Relaxed structures: BiSbSTe2

In BiSbSTe2, a fraction x of the Te atoms was replaced by Se. Every composition used one cell of 10 atoms with 4 of these sites, and the atoms and the lattice relaxed.

Bi2Sb2S2TeSe3 (Cm), relaxed in rev-vdW-DF2 (VASP):
{"group": "Cm", "cell": {"a": 19.361, "b": 4.11, "c": 7.125, "beta": 97.28}, "sites": [["Bi", "2a", 0.1055, 0, 0.7097], ["Bi", "2a", 0.4033, 0, 0.8075], ["S", "2a", 0.1772, 0, 0.3788], ["S", "2a", 0.1826, 0.5, 0.9094], ["Sb", "2a", 0.1105, 0.5, 0.1938], ["Sb", "2a", 0.3876, 0.5, 0.2967], ["Se", "2a", 0.0052, 0, 0.0005], ["Se", "2a", 0.3106, 0, 0.1099], ["Se", "2a", 0.3162, 0.5, 0.6017], ["Te", "2a", 0.0012, 0.5, 0.4921]]}
